Computed properties of Fe2Al3Ga (C2)

This crystal was modelled from RuAl2 (Fddd) by replacing 25% of the Al by Ga in an ordered pattern, then replacing Ru by Fe.

r2SCAN: meta-GGA DFT (VASP), gave the structure
HSE06: hybrid DFT (VASP), at the r2SCAN geometry
PBEsol: plane-wave DFT (GPAW), relaxed for itself

Computing times, on virtual CPUs of a shared Intel Xeon server
Method | k-points | One run
r2SCAN (VASP) | 7×7×7 | not given
PBEsol (GPAW) | 7×7×7 | 68 s on 4 CPUs
TPSS (VASP) | 7×7×7 | not given
B1WC (VASP) | 4×4×4 | not given
HSE06 (VASP) | 4×4×4 | not given
PBEsol+DMFT (w2dynamics) | 10×10×8 | not given
One run is the wall time to compute the 6-atom cell from scratch, at fixed geometry with those k-points, plus any analysis of its bands, orbitals and charges, which differs between methods. DMFT's k-points and times are for primitive cells, which can have fewer atoms, and one run covers its bands and all the iterations of its loop.

The properties listed below are for a state with no moment on Fe.

Band gap (eV): r2SCAN gives 0.33, HSE06 gives 0.68, PBEsol gives 0.18
Formation energy (eV/atom): r2SCAN gives −0.141, PBEsol gives −0.305
Volume per atom (Å³): r2SCAN gives 12.53, PBEsol gives 12.71
Bulk modulus (GPa): r2SCAN gives 162, PBEsol gives 158
Harmonic-mean hole mass (m_e): r2SCAN gives 0.28
Shear modulus (GPa): r2SCAN gives 96, PBEsol gives 89

In r2SCAN the gap is indirect; the valence edge is mainly Fe p, Al p and Ga p; the conduction edge is mainly Fe d. The machine-learned potential PET-OMat-S disagrees on the shear modulus, giving 60 GPa. The hybrid B1WC in the program VASP disagrees on the band gap, giving 0.95 eV. RPA@r2SCAN in the program VASP has no result, as it didn't converge within the allowed steps. Dynamical mean-field theory (PBEsol+DMFT in w2dynamics; U = 6.6 eV and J = 0.82 eV on Fe d) describes the paramagnet at 600 K. Such results depend on U and J. The paramagnet is a semimetal, or has a gap too narrow to survive at this temperature. It has no large unscreened d moment.

At 0 K, PBEsol finds no imaginary vibration at the zone centre.

The crystal is monoclinic (C2). Its primitive cell in extended XYZ format, in Å:
6
Lattice="-0.0102 3.8638 4.2466 2.2805 0 4.2412 2.2907 3.8638 -0.0054" pbc="T T T"
Ga 1.14 0.599 2.121
Al 2.281 1.342 4.241
Al 1.14 3.277 2.121
Al 2.281 6.385 4.241
Fe 3.421 5.795 6.362
Fe 2.281 3.852 4.241